Relaxed structures: Sr3HfFeRuO9

In Sr3HfFeRuO9, every Hf atom was replaced by Ti or Zr. Each began in the structure of Sr3HfFeRuO9, and the atoms and the lattice relaxed within its symmetry.

Sr3HfFeRuO9 (P3m1), spin-polarized, unstable to distortion according to a learned potential, relaxed in r2SCAN (VASP) (doubtful):
{"group": "P3m1", "cell": {"a": 5.552, "c": 6.819}, "sites": [["Fe", "1c", "2/3", "1/3", 0.164], ["Hf", "1a", 0, 0, 0.4917], ["O", "3d", 0.1699, 0.3398, 0.6727], ["O", "3d", 0.3473, 0.1737, 0.3239], ["O", "3d", 0.5035, 0.0071, 0.0038], ["Ru", "1b", "1/3", "2/3", 0.8447], ["Sr", "1a", 0, 0, 0.0007], ["Sr", "1b", "1/3", "2/3", 0.3229], ["Sr", "1c", "2/3", "1/3", 0.6747]]}

Sr3HfFeRuO9 (P3m1), spin-polarized, unstable to distortion according to a learned potential, relaxed in PBEsol (Quantum ESPRESSO):
{"group": "P3m1", "cell": {"a": 5.519, "c": 6.786}, "sites": [["Fe", "1c", "2/3", "1/3", 0.1628], ["Hf", "1a", 0, 0, 0.4925], ["O", "3d", 0.1701, 0.3403, 0.6732], ["O", "3d", 0.3491, 0.1745, 0.3224], ["O", "3d", 0.5049, 0.0097, 0.0047], ["Ru", "1b", "1/3", "2/3", 0.8455], ["Sr", "1a", 0, 0, 0.9997], ["Sr", "1b", "1/3", "2/3", 0.3216], ["Sr", "1c", "2/3", "1/3", 0.6772]]}

Sr3ZrFeRuO9 (P3m1), spin-polarized, unstable to distortion according to a learned potential, relaxed in PBEsol (Quantum ESPRESSO):
{"group": "P3m1", "cell": {"a": 5.529, "c": 6.805}, "sites": [["Fe", "1c", "2/3", "1/3", 0.1623], ["O", "3d", 0.1707, 0.3415, 0.6743], ["O", "3d", 0.3504, 0.1752, 0.3212], ["O", "3d", 0.5049, 0.0097, 0.0047], ["Ru", "1b", "1/3", "2/3", 0.846], ["Sr", "1a", 0, 0, 0.9994], ["Sr", "1b", "1/3", "2/3", 0.3206], ["Sr", "1c", "2/3", "1/3", 0.6788], ["Zr", "1a", 0, 0, 0.4922]]}
